Relaxed structures: CeSH

In CeSH, every Ce atom was replaced by Y, La, Gd or Lu. Each began in the structure of CeSH, and the atoms and the lattice relaxed within its symmetry.

CeSH (P63/mmc), spin-polarized, relaxed in HSE06:
{"group": "P6_3/mmc", "cell": {"a": 3.967, "c": 7.588}, "sites": [["Ce", "2c", "1/3", "2/3", 0.25], ["H", "2d", "1/3", "2/3", 0.75], ["S", "2a", 0, 0, 0]]}

YSH (P63/mmc), relaxed in PBEsol:
{"group": "P6_3/mmc", "cell": {"a": 3.721, "c": 7.297}, "sites": [["H", "2d", "1/3", "2/3", 0.75], ["S", "2a", 0, 0, 0], ["Y", "2c", "1/3", "2/3", 0.25]]}

LaSH (P63/mmc), relaxed in r2SCAN:
{"group": "P6_3/mmc", "cell": {"a": 4.054, "c": 7.651}, "sites": [["H", "2d", "1/3", "2/3", 0.75], ["La", "2c", "1/3", "2/3", 0.25], ["S", "2a", 0, 0, 0]]}

LaSH (P63/mmc), relaxed in HSE06:
{"group": "P6_3/mmc", "cell": {"a": 4.04, "c": 7.61}, "sites": [["H", "2d", "1/3", "2/3", 0.75], ["La", "2c", "1/3", "2/3", 0.25], ["S", "2a", 0, 0, 0]]}

GdSH (P63/mmc), spin-polarized, relaxed in r2SCAN:
{"group": "P6_3/mmc", "cell": {"a": 3.815, "c": 7.462}, "sites": [["Gd", "2c", "1/3", "2/3", 0.25], ["H", "2d", "1/3", "2/3", 0.75], ["S", "2a", 0, 0, 0]]}

GdSH (P63/mmc), spin-polarized, relaxed in HSE06:
{"group": "P6_3/mmc", "cell": {"a": 3.814, "c": 7.44}, "sites": [["Gd", "2c", "1/3", "2/3", 0.25], ["H", "2d", "1/3", "2/3", 0.75], ["S", "2a", 0, 0, 0]]}

LuSH (P63/mmc), relaxed in PBEsol:
{"group": "P6_3/mmc", "cell": {"a": 3.611, "c": 7.222}, "sites": [["H", "2d", "1/3", "2/3", 0.75], ["Lu", "2c", "1/3", "2/3", 0.25], ["S", "2a", 0, 0, 0]]}

LuSH (P63/mmc), relaxed in r2SCAN:
{"group": "P6_3/mmc", "cell": {"a": 3.648, "c": 7.336}, "sites": [["H", "2d", "1/3", "2/3", 0.75], ["Lu", "2c", "1/3", "2/3", 0.25], ["S", "2a", 0, 0, 0]]}

LuSH (P63/mmc), relaxed in HSE06:
{"group": "P6_3/mmc", "cell": {"a": 3.662, "c": 7.332}, "sites": [["H", "2d", "1/3", "2/3", 0.75], ["Lu", "2c", "1/3", "2/3", 0.25], ["S", "2a", 0, 0, 0]]}

YSH (P63/mmc), held on the lattice of CeSH, relaxed in PBEsol:
{"group": "P6_3/mmc", "cell": {"a": 3.881, "c": 7.297}, "sites": [["H", "2d", "1/3", "2/3", 0.75], ["S", "2a", 0, 0, 0], ["Y", "2c", "1/3", "2/3", 0.25]]}

YSH (P63/mmc), held on the lattice of CeSH, relaxed in r2SCAN:
{"group": "P6_3/mmc", "cell": {"a": 3.966, "c": 7.601}, "sites": [["H", "2d", "1/3", "2/3", 0.75], ["S", "2a", 0, 0, 0], ["Y", "2c", "1/3", "2/3", 0.25]]}

YSH (P63/mmc), held on the lattice of CeSH, relaxed in HSE06:
{"group": "P6_3/mmc", "cell": {"a": 3.967, "c": 7.588}, "sites": [["H", "2d", "1/3", "2/3", 0.75], ["S", "2a", 0, 0, 0], ["Y", "2c", "1/3", "2/3", 0.25]]}
